Relaxed structures: Na2LiN3O6

Films of Na2LiN3O6 with (010) faces were cut to different thicknesses. Each has the bulk's composition, and bare surfaces. Indices refer to the conventional cell of the ordered crystal (Imm2). The in-plane lattice was held at the bulk's, and all atoms relaxed.

Na2LiN3O6 (Imm2), relaxed in PBEsol (Quantum ESPRESSO):
{"group": "Imm2", "cell": {"a": 5.275, "b": 10.339, "c": 5.412}, "sites": [["Li", "2a", 0, 0, 0.5847], ["N", "2a", 0, 0, 0.1167], ["N", "4d", 0, 0.3448, 0.1297], ["Na", "4d", 0, 0.332, 0.59], ["O", "4c", 0.1999, 0, 0.9891], ["O", "8e", 0.2016, 0.346, 0.0036]]}

The (010) surface of Na2LiN3O6 (Imm2), 5.1 Å film, relaxed in PBEsol (Quantum ESPRESSO):
12
Lattice="5.2752 0 0 0 5.4121 0 0 0 16.4537" pbc="T T F"
Na 0 2.184 6.617
N 0 4.718 6.589
O 1.067 5.392 6.599
O 4.208 5.392 6.599
N 2.638 2.081 8.227
O 1.586 2.776 8.227
O 3.689 2.776 8.227
Li 2.638 4.982 8.227
Na 0 2.184 9.837
N 0 4.718 9.865
O 1.067 5.392 9.854
O 4.208 5.392 9.854

The (010) surface of Na2LiN3O6 (Imm2), 10.3 Å film, relaxed in PBEsol (Quantum ESPRESSO):
24
Lattice="5.2752 0 0 0 5.4121 0 0 0 21.5904" pbc="T T F"
N 0 4.653 6.529
O 1.065 5.33 6.535
O 4.21 5.33 6.535
Na 0 2.107 6.68
Li 2.638 4.918 7.948
N 2.638 2.1 8.176
O 1.585 2.794 8.208
O 3.69 2.794 8.208
O 1.064 0.041 9.772
O 4.212 0.041 9.772
N 0 4.773 9.807
Na 0 2.282 10.042
Na 2.638 4.988 11.548
N 2.638 2.067 11.784
O 1.574 2.747 11.818
O 3.701 2.747 11.818
O 1.052 0.087 13.383
O 4.223 0.087 13.383
N 0 4.806 13.415
Li 0 2.212 13.642
Na 2.638 4.813 14.911
N 2.638 1.947 15.062
O 1.572 2.624 15.056
O 3.703 2.624 15.056

The (010) surface of Na2LiN3O6 (Imm2), 15.4 Å film, relaxed in PBEsol (Quantum ESPRESSO):
36
Lattice="5.2752 0 0 0 5.4121 0 0 0 26.7271" pbc="T T F"
N 0 4.641 6.506
O 1.066 5.318 6.512
O 4.21 5.318 6.512
Na 0 2.096 6.639
Li 2.638 4.908 7.943
N 2.638 2.079 8.146
O 1.585 2.772 8.174
O 3.69 2.772 8.174
O 1.064 0.017 9.76
O 4.211 0.017 9.76
N 0 4.75 9.789
Na 0 2.258 9.977
Na 2.638 4.964 11.596
N 2.638 2.041 11.762
O 1.574 2.724 11.775
O 3.701 2.724 11.775
O 1.055 0.091 13.364
O 4.22 0.091 13.364
Li 0 2.287 13.364
N 0 4.814 13.364
N 2.638 2.041 14.965
O 1.574 2.724 14.952
O 3.701 2.724 14.952
Na 2.638 4.964 15.131
Na 0 2.258 16.75
N 0 4.75 16.938
O 1.064 0.017 16.967
O 4.211 0.017 16.967
N 2.638 2.079 18.581
O 1.585 2.772 18.553
O 3.69 2.772 18.553
Li 2.638 4.908 18.784
Na 0 2.096 20.088
N 0 4.641 20.222
O 1.066 5.318 20.215
O 4.21 5.318 20.215
